Relaxed structures: TaMo2

In TaMo2, one Mo atom in 24 (next to 2 Mo and 6 Ta) was replaced by Mn, W or Re. All runs used one cell of 36 atoms, in which the atoms and the lattice relaxed.

TaMo2 (P-3m1), relaxed in HSE06:
{"group": "P-3m1", "cell": {"a": 4.5, "c": 5.52}, "sites": [["Mo", "1a", 0, 0, 0], ["Mo", "1b", 0, 0, 0.5], ["Mo", "2d", "1/3", "2/3", 0.6626], ["Ta", "2d", "1/3", "2/3", 0.1644]]}

TaMo2 (P-3m1), relaxed in HSE03:
{"group": "P-3m1", "cell": {"a": 4.502, "c": 5.523}, "sites": [["Mo", "1a", 0, 0, 0], ["Mo", "1b", 0, 0, 0.5], ["Mo", "2d", "1/3", "2/3", 0.6627], ["Ta", "2d", "1/3", "2/3", 0.1645]]}

Mn substituting for Mo (next to 2 Mo and 6 Ta) in TaMo2 (P-3m1), 1 in 24, relaxed in r2SCAN:
{"group": "P-31m", "cell": {"a": 7.795, "c": 11.067}, "sites": [["Mn", "1a", 0, 0, 0], ["Mo", "1b", 0, 0, 0.5], ["Mo", "2c", "1/3", "2/3", 0], ["Mo", "2d", "1/3", "2/3", 0.5], ["Mo", "2e", 0, 0, 0.2475], ["Mo", "4h", "1/3", "2/3", 0.2487], ["Mo", "6k", 0, 0.3318, 0.8327], ["Mo", "6k", 0, 0.3335, 0.3306], ["Ta", "6k", 0, 0.3295, 0.081], ["Ta", "6k", 0, 0.333, 0.5831]]}

Mn substituting for Mo (next to 2 Mo and 6 Ta) in TaMo2 (P-3m1), 1 in 24, relaxed in PBEsol:
{"group": "P-31m", "cell": {"a": 7.747, "c": 10.996}, "sites": [["Mn", "1a", 0, 0, 0], ["Mo", "1b", 0, 0, 0.5], ["Mo", "2c", "1/3", "2/3", 0], ["Mo", "2d", "1/3", "2/3", 0.5], ["Mo", "2e", 0, 0, 0.2477], ["Mo", "4h", "1/3", "2/3", 0.2488], ["Mo", "6k", 0, 0.3319, 0.8328], ["Mo", "6k", 0, 0.3334, 0.3308], ["Ta", "6k", 0, 0.3297, 0.0814], ["Ta", "6k", 0, 0.333, "7/12"]]}

Mn substituting for Mo (next to 2 Mo and 6 Ta) in TaMo2 (P-3m1), 1 in 24, relaxed in HSE06:
{"group": "P-31m", "cell": {"a": 7.767, "c": 11.035}, "sites": [["Mn", "1a", 0, 0, 0], ["Mo", "1b", 0, 0, 0.5], ["Mo", "2c", "1/3", "2/3", 0], ["Mo", "2d", "1/3", "2/3", 0.5], ["Mo", "2e", 0, 0, 0.2472], ["Mo", "4h", "1/3", "2/3", 0.2485], ["Mo", "6k", 0, 0.332, 0.8322], ["Mo", "6k", 0, 0.3335, 0.3304], ["Ta", "6k", 0, 0.3289, 0.0806], ["Ta", "6k", 0, 0.333, 0.5829]]}

W substituting for Mo (next to 2 Mo and 6 Ta) in TaMo2 (P-3m1), 1 in 24, relaxed in r2SCAN:
{"group": "P-31m", "cell": {"a": 7.826, "c": 11.072}, "sites": [["Mo", "1b", 0, 0, 0.5], ["Mo", "2c", "1/3", "2/3", 0], ["Mo", "2d", "1/3", "2/3", 0.5], ["Mo", "2e", 0, 0, 0.25], ["Mo", "4h", "1/3", "2/3", 0.2502], ["Mo", "6k", 0, 0.3327, 0.8319], ["Mo", "6k", 0, 0.3336, 0.3317], ["Ta", "6k", 0, 0.3333, 0.5824], ["Ta", "6k", 0, 0.3341, 0.0826], ["W", "1a", 0, 0, 0]]}

W substituting for Mo (next to 2 Mo and 6 Ta) in TaMo2 (P-3m1), 1 in 24, relaxed in PBEsol:
{"group": "P-31m", "cell": {"a": 7.779, "c": 10.997}, "sites": [["Mo", "1b", 0, 0, 0.5], ["Mo", "2c", "1/3", "2/3", 0], ["Mo", "2d", "1/3", "2/3", 0.5], ["Mo", "2e", 0, 0, 0.2501], ["Mo", "4h", "1/3", "2/3", 0.2502], ["Mo", "6k", 0, 0.3328, 0.832], ["Mo", "6k", 0, 0.3336, 0.3319], ["Ta", "6k", 0, 0.3333, 0.5827], ["Ta", "6k", 0, 0.3341, 0.083], ["W", "1a", 0, 0, 0]]}

W substituting for Mo (next to 2 Mo and 6 Ta) in TaMo2 (P-3m1), 1 in 24, relaxed in HSE06:
{"group": "P-31m", "cell": {"a": 7.798, "c": 11.036}, "sites": [["Mo", "1b", 0, 0, 0.5], ["Mo", "2c", "1/3", "2/3", 0], ["Mo", "2d", "1/3", "2/3", 0.5], ["Mo", "2e", 0, 0, 0.2501], ["Mo", "4h", "1/3", "2/3", 0.2503], ["Mo", "6k", 0, 0.3327, 0.8315], ["Mo", "6k", 0, 0.3336, 0.3314], ["Ta", "6k", 0, 0.3333, 0.5822], ["Ta", "6k", 0, 0.3344, 0.0826], ["W", "1a", 0, 0, 0]]}

Re substituting for Mo (next to 2 Mo and 6 Ta) in TaMo2 (P-3m1), 1 in 24, relaxed in r2SCAN:
{"group": "P-31m", "cell": {"a": 7.814, "c": 11.082}, "sites": [["Mo", "1b", 0, 0, 0.5], ["Mo", "2c", "1/3", "2/3", 0], ["Mo", "2d", "1/3", "2/3", 0.5], ["Mo", "2e", 0, 0, 0.2497], ["Mo", "4h", "1/3", "2/3", 0.2495], ["Mo", "6k", 0, 0.3325, 0.8319], ["Mo", "6k", 0, 0.3335, 0.3314], ["Re", "1a", 0, 0, 0], ["Ta", "6k", 0, 0.3326, 0.082], ["Ta", "6k", 0, 0.3332, 0.5826]]}

Re substituting for Mo (next to 2 Mo and 6 Ta) in TaMo2 (P-3m1), 1 in 24, relaxed in PBEsol:
{"group": "P-31m", "cell": {"a": 7.765, "c": 11.014}, "sites": [["Mo", "1b", 0, 0, 0.5], ["Mo", "2c", "1/3", "2/3", 0], ["Mo", "2d", "1/3", "2/3", 0.5], ["Mo", "2e", 0, 0, 0.2498], ["Mo", "4h", "1/3", "2/3", 0.2496], ["Mo", "6k", 0, 0.3325, 0.832], ["Mo", "6k", 0, 0.3336, 0.3315], ["Re", "1a", 0, 0, 0], ["Ta", "6k", 0, 0.3327, 0.0824], ["Ta", "6k", 0, 0.3332, 0.5829]]}

Re substituting for Mo (next to 2 Mo and 6 Ta) in TaMo2 (P-3m1), 1 in 24, relaxed in HSE06:
{"group": "P-31m", "cell": {"a": 7.786, "c": 11.043}, "sites": [["Mo", "1b", 0, 0, 0.5], ["Mo", "2c", "1/3", "2/3", 0], ["Mo", "2d", "1/3", "2/3", 0.5], ["Mo", "2e", 0, 0, 0.2497], ["Mo", "4h", "1/3", "2/3", 0.2495], ["Mo", "6k", 0, 0.3325, 0.8317], ["Mo", "6k", 0, 0.3335, 0.3312], ["Re", "1a", 0, 0, 0], ["Ta", "6k", 0, 0.3327, 0.0818], ["Ta", "6k", 0, 0.3332, 0.5824]]}

Re substituting for Mo (next to 2 Mo and 6 Ta) in TaMo2 (P-3m1), 1 in 24, relaxed in HSE03:
{"group": "P-31m", "cell": {"a": 7.79, "c": 11.05}, "sites": [["Mo", "1b", 0, 0, 0.5], ["Mo", "2c", "1/3", "2/3", 0], ["Mo", "2d", "1/3", "2/3", 0.5], ["Mo", "2e", 0, 0, 0.2497], ["Mo", "4h", "1/3", "2/3", 0.2495], ["Mo", "6k", 0, 0.3325, 0.8317], ["Mo", "6k", 0, 0.3335, 0.3312], ["Re", "1a", 0, 0, 0], ["Ta", "6k", 0, 0.3327, 0.0819], ["Ta", "6k", 0, 0.3332, 0.5825]]}
